Relaxed structures: GeSb2S2Te2

In GeSb2S2Te2, every Sb atom was replaced by Sc, As or Bi. Each began in the structure of GeSb2S2Te2, and the atoms and the lattice relaxed within its symmetry.

GeSb2S2Te2 (Imm2), unstable to distortion according to a learned potential, relaxed in r2SCAN (our DFT code):
{"group": "Imm2", "cell": {"a": 5.638, "b": 6.023, "c": 11.851}, "sites": [["Ge", "2a", 0, 0, 0.0392], ["S", "2a", 0, 0, 0.2299], ["S", "2b", 0, 0.5, 0.9793], ["Sb", "2a", 0, 0, 0.5112], ["Sb", "2b", 0, 0.5, 0.7618], ["Te", "2a", 0, 0, 0.7438], ["Te", "2b", 0, 0.5, 0.4848]]}

GeSb2S2Te2 (Imm2), unstable to distortion according to a learned potential, relaxed in PBEsol (our DFT code):
{"group": "Imm2", "cell": {"a": 5.579, "b": 5.939, "c": 11.532}, "sites": [["Ge", "2a", 0, 0, 0.0359], ["S", "2a", 0, 0, 0.2347], ["S", "2b", 0, 0.5, 0.9844], ["Sb", "2a", 0, 0, 0.5081], ["Sb", "2b", 0, 0.5, 0.7584], ["Te", "2a", 0, 0, 0.749], ["Te", "2b", 0, 0.5, 0.4796]]}

GeSb2S2Te2 (Imm2), unstable to distortion according to a learned potential, relaxed in LDA (VASP):
{"group": "Imm2", "cell": {"a": 5.549, "b": 5.904, "c": 11.432}, "sites": [["Ge", "2a", 0, 0, 0.0349], ["S", "2a", 0, 0, 0.2361], ["S", "2b", 0, 0.5, 0.9858], ["Sb", "2a", 0, 0, 0.5068], ["Sb", "2b", 0, 0.5, 0.7581], ["Te", "2a", 0, 0, 0.75], ["Te", "2b", 0, 0.5, 0.4783]]}

GeSc2S2Te2 (Imm2), unstable to distortion according to a learned potential, relaxed in r2SCAN (our DFT code):
{"group": "Imm2", "cell": {"a": 5.491, "b": 5.746, "c": 11.174}, "sites": [["Ge", "2a", 0, 0, 0.0392], ["S", "2a", 0, 0, 0.254], ["S", "2b", 0, 0.5, 0.983], ["Sc", "2a", 0, 0, 0.4866], ["Sc", "2b", 0, 0.5, 0.7575], ["Te", "2a", 0, 0, 0.7384], ["Te", "2b", 0, 0.5, 0.4912]]}

GeSc2S2Te2 (Imm2), unstable to distortion according to a learned potential, relaxed in PBEsol (our DFT code):
{"group": "Imm2", "cell": {"a": 5.415, "b": 5.669, "c": 10.946}, "sites": [["Ge", "2a", 0, 0, 0.0337], ["S", "2a", 0, 0, 0.2552], ["S", "2b", 0, 0.5, 0.9869], ["Sc", "2a", 0, 0, 0.4875], ["Sc", "2b", 0, 0.5, 0.7574], ["Te", "2a", 0, 0, 0.7436], ["Te", "2b", 0, 0.5, 0.4858]]}

GeAs2S2Te2 (Imm2), unstable to distortion according to a learned potential, relaxed in r2SCAN (our DFT code):
{"group": "Imm2", "cell": {"a": 5.474, "b": 5.694, "c": 11.391}, "sites": [["As", "2a", 0, 0, 0.5149], ["As", "2b", 0, 0.5, 0.7695], ["Ge", "2a", 0, 0, 0.0396], ["S", "2a", 0, 0, 0.2354], ["S", "2b", 0, 0.5, 0.9724], ["Te", "2a", 0, 0, 0.7374], ["Te", "2b", 0, 0.5, 0.4807]]}

GeAs2S2Te2 (Imm2), unstable to distortion according to a learned potential, relaxed in PBEsol (our DFT code):
{"group": "Imm2", "cell": {"a": 5.386, "b": 5.623, "c": 11.07}, "sites": [["As", "2a", 0, 0, 0.5103], ["As", "2b", 0, 0.5, 0.7645], ["Ge", "2a", 0, 0, 0.0375], ["S", "2a", 0, 0, 0.2413], ["S", "2b", 0, 0.5, 0.9784], ["Te", "2a", 0, 0, 0.7423], ["Te", "2b", 0, 0.5, 0.4757]]}

GeBi2S2Te2 (Imm2), unstable to distortion according to a learned potential, relaxed in r2SCAN (our DFT code):
{"group": "Imm2", "cell": {"a": 5.729, "b": 6.159, "c": 12.122}, "sites": [["Bi", "2a", 0, 0, 0.5117], ["Bi", "2b", 0, 0.5, 0.7595], ["Ge", "2a", 0, 0, 0.038], ["S", "2a", 0, 0, 0.2248], ["S", "2b", 0, 0.5, 0.9822], ["Te", "2a", 0, 0, 0.7467], ["Te", "2b", 0, 0.5, 0.4872]]}

GeBi2S2Te2 (Imm2), unstable to distortion according to a learned potential, relaxed in PBEsol (our DFT code):
{"group": "Imm2", "cell": {"a": 5.679, "b": 6.07, "c": 11.764}, "sites": [["Bi", "2a", 0, 0, 0.5094], ["Bi", "2b", 0, 0.5, 0.7568], ["Ge", "2a", 0, 0, 0.034], ["S", "2a", 0, 0, 0.2292], ["S", "2b", 0, 0.5, 0.9872], ["Te", "2a", 0, 0, 0.7531], ["Te", "2b", 0, 0.5, 0.4803]]}

GeBi2S2Te2 (Imm2), unstable to distortion according to a learned potential, relaxed in LDA (VASP):
{"group": "Imm2", "cell": {"a": 5.654, "b": 6.032, "c": 11.64}, "sites": [["Bi", "2a", 0, 0, 0.5075], ["Bi", "2b", 0, 0.5, 0.7561], ["Ge", "2a", 0, 0, 0.0331], ["S", "2a", 0, 0, 0.2311], ["S", "2b", 0, 0.5, 0.9892], ["Te", "2a", 0, 0, 0.7542], ["Te", "2b", 0, 0.5, 0.4788]]}

GeAs2S2Te2 (Imm2), held on the lattice of GeSb2S2Te2, relaxed in r2SCAN (our DFT code):
{"group": "Imm2", "cell": {"a": 5.638, "b": 6.023, "c": 11.854}, "sites": [["As", "2a", 0, 0, 0.5196], ["As", "2b", 0, 0.5, 0.7738], ["Ge", "2a", 0, 0, 0.0441], ["S", "2a", 0, 0, 0.2308], ["S", "2b", 0, 0.5, 0.9633], ["Te", "2a", 0, 0, 0.7319], ["Te", "2b", 0, 0.5, 0.4865]]}

GeAs2S2Te2 (Imm2), held on the lattice of GeSb2S2Te2, relaxed in PBEsol (our DFT code):
{"group": "Imm2", "cell": {"a": 5.579, "b": 5.939, "c": 11.532}, "sites": [["As", "2a", 0, 0, 0.5149], ["As", "2b", 0, 0.5, 0.7697], ["Ge", "2a", 0, 0, 0.0406], ["S", "2a", 0, 0, 0.2353], ["S", "2b", 0, 0.5, 0.9698], ["Te", "2a", 0, 0, 0.7358], ["Te", "2b", 0, 0.5, 0.484]]}
